Relaxed structures: MgHoSn

Films of MgHoSn with (100) faces were cut to different thicknesses. Each has the bulk's composition, and bare surfaces. The in-plane lattice was held at the bulk's, and all atoms relaxed.

MgHoSn (I4/mmm), spin-polarized, relaxed in PBEsol:
{"group": "I4/mmm", "cell": {"a": 4.371, "c": 15.919}, "sites": [["Ho", "4e", 0, 0, 0.1674], ["Mg", "4c", 0, 0.5, 0], ["Sn", "4e", 0, 0, 0.3665]]}

MgHoSn (I4/mmm), spin-polarized, relaxed in r2SCAN:
{"group": "I4/mmm", "cell": {"a": 4.387, "c": 15.923}, "sites": [["Ho", "4e", 0, 0, 0.1669], ["Mg", "4c", 0, 0.5, 0], ["Sn", "4e", 0, 0, 0.3647]]}

The (100) surface of MgHoSn (I4/mmm), 4.4 Å film, spin-polarized, relaxed in PBEsol:
12
Lattice="15.9187 0 0 0 4.371 0 0 0 15.1855" pbc="T T F"
Mg 7.959 0 6.429
Mg 0 0 6.491
Sn 2.012 2.185 6.6
Ho 5.173 2.185 6.594
Ho 10.746 2.185 6.594
Sn 13.906 2.185 6.6
Ho 2.787 0 8.591
Sn 5.947 0 8.585
Sn 9.972 0 8.585
Ho 13.132 0 8.591
Mg 7.959 2.185 8.695
Mg 0 2.185 8.757
